Relaxed structures: TbYNi4

The amount of Ag in TbYNi4 was varied, by putting it in place of one Ni atom in cells of 24 and 6 atoms. In each cell the atoms and the lattice relaxed.

Ag substituting for Ni in TbYNi4 (F-43m), 25% Ag, spin-polarized, relaxed in PBEsol (VASP):
6
Lattice="0 3.638 3.638 3.6411 -0.0031 3.6411 3.638 3.638 0" pbc="T T T"
Ni 2.731 2.728 2.731
Ni 4.548 4.544 2.731
Y 3.66 7.254 3.66
Ni 2.731 4.544 4.548
Ag 4.552 2.724 4.552
Tb 5.433 5.481 5.433
